Computed properties of Zr3Ti3Ir2 (R32)

Zr3Ti3Ir2 was derived from Ti3Ir (Pm-3n) by replacing 50% of the Ti by Zr in an ordered pattern.

r2SCAN: meta-GGA DFT (our DFT code), gave the structure
HSE06: hybrid DFT (our DFT code), at the r2SCAN geometry
PBEsol: plane-wave DFT (our DFT code), relaxed for itself
PET-OMat-S: machine-learned potential, relaxed for itself

Computing times, on virtual CPUs of a shared AMD EPYC server
Method | k-points | One run
r2SCAN (our DFT code) | 8×8×8 | 1.8 min on 1 CPU
r2SCAN (GPAW) | 8×8×8 | not given
PBEsol (our DFT code) | 8×8×8 | 66 s on 1 CPU
rSCAN (GPAW) | 8×8×8 | not given
HSE06 (our DFT code) | 7×7×7 | 2.4 min on 8 CPUs
PET-OMat-S | n/a | under 1 s on 1 CPU
PBEsol+DMFT (w2dynamics) | 8×8×8 | not given
One run is the wall time to compute the 8-atom cell from scratch, at fixed geometry with those k-points, plus any analysis of its bands, orbitals and charges, which differs between methods. DMFT's k-points and times are for primitive cells, which can have fewer atoms, and one run covers its bands and all the iterations of its loop.

HSE06 tends to make a metal's bands too wide and its moments too large, so a GGA is often nearer to measurement. The density of states is a broadened average over interpolated bands, and can be 20% or more from the value at the Fermi level itself.

Method | Formation energy (eV/atom) | Volume per atom (Å³) | Density of states within 0.4 eV of E_F (states/eV per atom)
r2SCAN | −0.510 | 17.77 | 1.14
HSE06 | n/a | n/a | 0.88
PBEsol | −0.486 | 17.20 | 1.27
PET-OMat-S | −0.501 | 17.86 | n/a

It has no band gap in r2SCAN, and the states at the Fermi level are mainly Ti d and Zr d. It has none in HSE06 either. Dynamical mean-field theory (PBEsol+DMFT in w2dynamics; U = 3.7 eV and J = 0.57 eV on Ti d) describes the paramagnet at 600 K. Such results depend on U and J. The paramagnet is a Fermi liquid. It has a mass enhancement of 1.1 and no large unscreened d moment.

At 0 K, PBEsol finds it unstable against strain.

The crystal is trigonal (R32). Its primitive cell in POSCAR format:
Zr3Ti3Ir2
1.0
5.2202 0.0897 -0.0897
0.0897 5.2202 0.0897
-0.0897 0.0897 5.2202
Ti Zr Ir
3 3 2
Direct
0.25 0.9835 0.4835
0.4835 0.75 0.0165
0.0165 0.5165 0.25
0.75 0.0066 0.5066
0.5066 0.25 0.9934
0.9934 0.4934 0.75
0.0044 0.9956 0.0044
0.4956 0.5044 0.4956